Relaxed structures: SnS2

The amount of Si in SnS2 was varied, by putting it in place of one Sn atom in cells of 54, 27 and 18 atoms. In each cell the atoms and the lattice relaxed.

Si substituting for Sn in SnS2 (P-3m1), 5.56% Si, relaxed in r2SCAN+rVV10 (our DFT code):
{"group": "R-3m", "cell": {"a": 10.926, "c": 35.773}, "sites": [["S", "18h", 0.1014, 0.2028, 0.9611], ["S", "18h", 0.1101, 0.555, 0.4586], ["S", "18h", 0.1101, 0.5551, 0.9589], ["S", "18h", 0.1108, 0.2216, 0.1258], ["S", "18h", 0.111, 0.222, 0.4589], ["S", "18h", 0.111, 0.5555, 0.2927], ["Si", "3a", 0, 0, 0], ["Sn", "3b", 0, 0, 0.5], ["Sn", "6c", 0, 0, 0.1673], ["Sn", "6c", 0, 0, 0.3325], ["Sn", "18f", 0, 0.3301, 0], ["Sn", "18g", 0, 0.3333, 0.5]]}

Si substituting for Sn in SnS2 (P-3m1), 5.56% Si, relaxed in rVV10 (our DFT code):
{"group": "R-3m", "cell": {"a": 11.162, "c": 35.034}, "sites": [["S", "18h", 0.1008, 0.2016, 0.9597], ["S", "18h", 0.1093, 0.5547, 0.4568], ["S", "18h", 0.1101, 0.555, 0.9572], ["S", "18h", 0.1106, 0.2212, 0.1245], ["S", "18h", 0.1109, 0.2218, 0.4572], ["S", "18h", 0.1109, 0.5555, 0.2912], ["Si", "3a", 0, 0, 0], ["Sn", "3b", 0, 0, 0.5], ["Sn", "6c", 0, 0, 0.1678], ["Sn", "6c", 0, 0, 0.3323], ["Sn", "18f", 0, 0.3297, 0], ["Sn", "18g", 0, 0.3333, 0.5]]}

Si substituting for Sn in SnS2 (P-3m1), 11.1% Si, relaxed in r2SCAN+rVV10 (our DFT code):
{"group": "R-3m", "cell": {"a": 10.863, "c": 17.884}, "sites": [["S", "18h", 0.1013, 0.2027, 0.0782], ["S", "18h", 0.1092, 0.5546, 0.0833], ["S", "18h", 0.1108, 0.2217, 0.7479], ["Si", "3a", 0, 0, 0], ["Sn", "6c", 0, 0, 0.336], ["Sn", "18f", 0, 0.3301, 0]]}

Si substituting for Sn in SnS2 (P-3m1), 11.1% Si, relaxed in rVV10 (our DFT code):
{"group": "R-3m", "cell": {"a": 11.09, "c": 17.534}, "sites": [["S", "18h", 0.1006, 0.2013, 0.081], ["S", "18h", 0.1083, 0.5542, 0.0869], ["S", "18h", 0.1106, 0.2213, 0.7504], ["Si", "3a", 0, 0, 0], ["Sn", "6c", 0, 0, 0.3374], ["Sn", "18f", 0, 0.3298, 0]]}

Si substituting for Sn in SnS2 (P-3m1), 16.7% Si, relaxed in r2SCAN+rVV10 (our DFT code):
{"group": "P-31m", "cell": {"a": 6.234, "c": 11.941}, "sites": [["S", "6k", 0, 0.3061, 0.1165], ["S", "6k", 0, 0.3337, 0.6245], ["Si", "1a", 0, 0, 0], ["Sn", "1b", 0, 0, 0.5], ["Sn", "2c", "1/3", "2/3", 0], ["Sn", "2d", "1/3", "2/3", 0.5]]}

Si substituting for Sn in SnS2 (P-3m1), 16.7% Si, relaxed in rVV10 (our DFT code):
{"group": "P-31m", "cell": {"a": 6.36, "c": 11.728}, "sites": [["S", "6k", 0, 0.3044, 0.8795], ["S", "6k", 0, 0.3339, 0.371], ["Si", "1a", 0, 0, 0], ["Sn", "1b", 0, 0, 0.5], ["Sn", "2c", "1/3", "2/3", 0], ["Sn", "2d", "1/3", "2/3", 0.5]]}

Si substituting for Sn in SnS2 (P-3m1), 16.7% Si, relaxed in LDA (Quantum ESPRESSO):
{"group": "P-31m", "cell": {"a": 6.178, "c": 11.435}, "sites": [["S", "6k", 0, 0.3043, 0.1218], ["S", "6k", 0, 0.3338, 0.6304], ["Si", "1a", 0, 0, 0], ["Sn", "1b", 0, 0, 0.5], ["Sn", "2c", "1/3", "2/3", 0], ["Sn", "2d", "1/3", "2/3", 0.5]]}
